Relaxed structures: Ti2HfCN2

In Ti2HfCN2, every Hf atom was replaced by V, Nb, Mo or W. Each began in the structure of Ti2HfCN2, and the atoms and the lattice relaxed within its symmetry.

Ti2HfCN2 (Imm2), relaxed in PBE (SIESTA):
{"group": "Imm2", "cell": {"a": 3.12, "b": 4.383, "c": 9.383}, "sites": [["C", "2b", 0, 0.5, 0.6731], ["Hf", "2a", 0, 0, 0.001], ["N", "2b", 0, 0.5, 0.0004], ["N", "2b", 0, 0.5, 0.3279], ["Ti", "2a", 0, 0, 0.3275], ["Ti", "2a", 0, 0, 0.6701]]}

Ti2VCN2 (Imm2), relaxed in PBE (SIESTA):
{"group": "Imm2", "cell": {"a": 2.996, "b": 4.236, "c": 9.002}, "sites": [["C", "2b", 0, 0.5, 0.6645], ["N", "2b", 0, 0.5, 0.3331], ["N", "2b", 0, 0.5, 0.9999], ["Ti", "2a", 0, 0, 0.3297], ["Ti", "2a", 0, 0, 0.6641], ["V", "2a", 0, 0, 0.0088]]}

Ti2NbCN2 (Imm2), relaxed in PBE (SIESTA):
{"group": "Imm2", "cell": {"a": 3.075, "b": 4.331, "c": 9.264}, "sites": [["C", "2b", 0, 0.5, 0.6722], ["N", "2b", 0, 0.5, 0.0002], ["N", "2b", 0, 0.5, 0.3276], ["Nb", "2a", 0, 0, 0.0054], ["Ti", "2a", 0, 0, 0.3268], ["Ti", "2a", 0, 0, 0.6678]]}

Ti2MoCN2 (Imm2), relaxed in PBE (SIESTA):
{"group": "Imm2", "cell": {"a": 3.041, "b": 4.292, "c": 9.202}, "sites": [["C", "2b", 0, 0.5, 0.6723], ["Mo", "2a", 0, 0, 0.0131], ["N", "2b", 0, 0.5, 0.3264], ["N", "2b", 0, 0.5, 0.9978], ["Ti", "2a", 0, 0, 0.3275], ["Ti", "2a", 0, 0, 0.6628]]}

Ti2WCN2 (Imm2), relaxed in PBE (SIESTA):
{"group": "Imm2", "cell": {"a": 3.053, "b": 4.284, "c": 9.223}, "sites": [["C", "2b", 0, 0.5, 0.6708], ["N", "2b", 0, 0.5, 0.3322], ["N", "2b", 0, 0.5, 0.9971], ["Ti", "2a", 0, 0, 0.3241], ["Ti", "2a", 0, 0, 0.6631], ["W", "2a", 0, 0, 0.0128]]}

Ti2NbCN2 (Imm2), held on the lattice of Ti2HfCN2, relaxed in PBEsol (VASP):
{"group": "Imm2", "cell": {"a": 3.08, "b": 4.332, "c": 9.252}, "sites": [["C", "2b", 0, 0.5, 0.6713], ["N", "2b", 0, 0.5, 0.0004], ["N", "2b", 0, 0.5, 0.3283], ["Nb", "2a", 0, 0, 0.005], ["Ti", "2a", 0, 0, 0.3272], ["Ti", "2a", 0, 0, 0.6679]]}

Ti2NbCN2 (Imm2), held on the lattice of Ti2HfCN2, relaxed in PBE (SIESTA):
{"group": "Imm2", "cell": {"a": 3.12, "b": 4.383, "c": 9.383}, "sites": [["C", "2b", 0, 0.5, 0.6716], ["N", "2b", 0, 0.5, 0.0005], ["N", "2b", 0, 0.5, 0.328], ["Nb", "2a", 0, 0, 0.0065], ["Ti", "2a", 0, 0, 0.3253], ["Ti", "2a", 0, 0, 0.668]]}
